Relaxed structures: Mg4HgTe5

Hydrostatic pressure was applied to Mg4HgTe5. The atoms and the lattice relaxed at each pressure.

Mg4HgTe5 (R-3m), at 1 GPa, relaxed in r2SCAN (VASP):
{"group": "R-3m", "cell": {"a": 4.198, "c": 51.803}, "sites": [["Hg", "3a", 0, 0, 0], ["Mg", "6c", 0, 0, 0.1995], ["Mg", "6c", 0, 0, 0.4015], ["Te", "3b", 0, 0, 0.5], ["Te", "6c", 0, 0, 0.101], ["Te", "6c", 0, 0, 0.2979]]}

Mg4HgTe5 (R-3m), at 1 GPa, relaxed in PBEsol (VASP):
{"group": "R-3m", "cell": {"a": 4.162, "c": 51.457}, "sites": [["Hg", "3a", 0, 0, 0], ["Mg", "6c", 0, 0, 0.1995], ["Mg", "6c", 0, 0, 0.4014], ["Te", "3b", 0, 0, 0.5], ["Te", "6c", 0, 0, 0.1009], ["Te", "6c", 0, 0, 0.2984]]}

Mg4HgTe5 (R-3m), at 2 GPa, relaxed in r2SCAN (VASP):
{"group": "R-3m", "cell": {"a": 4.173, "c": 51.504}, "sites": [["Hg", "3a", 0, 0, 0], ["Mg", "6c", 0, 0, 0.1995], ["Mg", "6c", 0, 0, 0.4015], ["Te", "3b", 0, 0, 0.5], ["Te", "6c", 0, 0, 0.101], ["Te", "6c", 0, 0, 0.2979]]}

Mg4HgTe5 (R-3m), at 2 GPa, relaxed in PBEsol (VASP):
{"group": "R-3m", "cell": {"a": 4.137, "c": 51.169}, "sites": [["Hg", "3a", 0, 0, 0], ["Mg", "6c", 0, 0, 0.1995], ["Mg", "6c", 0, 0, 0.4014], ["Te", "3b", 0, 0, 0.5], ["Te", "6c", 0, 0, 0.1009], ["Te", "6c", 0, 0, 0.2983]]}

Mg4HgTe5 (R-3m), at 4 GPa, relaxed in r2SCAN (VASP):
{"group": "R-3m", "cell": {"a": 4.129, "c": 50.97}, "sites": [["Hg", "3a", 0, 0, 0], ["Mg", "6c", 0, 0, 0.1995], ["Mg", "6c", 0, 0, 0.4016], ["Te", "3b", 0, 0, 0.5], ["Te", "6c", 0, 0, 0.1011], ["Te", "6c", 0, 0, 0.2978]]}

Mg4HgTe5 (R-3m), at 4 GPa, relaxed in PBEsol (VASP):
{"group": "R-3m", "cell": {"a": 4.094, "c": 50.652}, "sites": [["Hg", "3a", 0, 0, 0], ["Mg", "6c", 0, 0, 0.1995], ["Mg", "6c", 0, 0, 0.4015], ["Te", "3b", 0, 0, 0.5], ["Te", "6c", 0, 0, 0.101], ["Te", "6c", 0, 0, 0.2982]]}
